Relaxed structures: Pt2GeSi

Films of Pt2GeSi with (010) faces were cut to different thicknesses. Each has the bulk's composition, and bare surfaces. Indices refer to the conventional cell of the ordered crystal (P21/m). The in-plane lattice was held at the bulk's, and all atoms relaxed.

The (010) surface of Pt2GeSi (P21/m), 3.7 Å film, relaxed in PBE (GPAW):
8
Lattice="6.1199 0.0032 0 -0.0315 5.7358 0 0 0 14.8429" pbc="T T F"
Ge 3.051 1.436 5.926
Si -0.023 4.302 6.185
Pt 1.535 0.002 7.427
Pt 1.52 2.87 7.419
Pt 4.569 2.869 7.424
Pt 4.553 5.737 7.416
Si 6.111 1.437 8.658
Ge 3.038 4.303 8.917
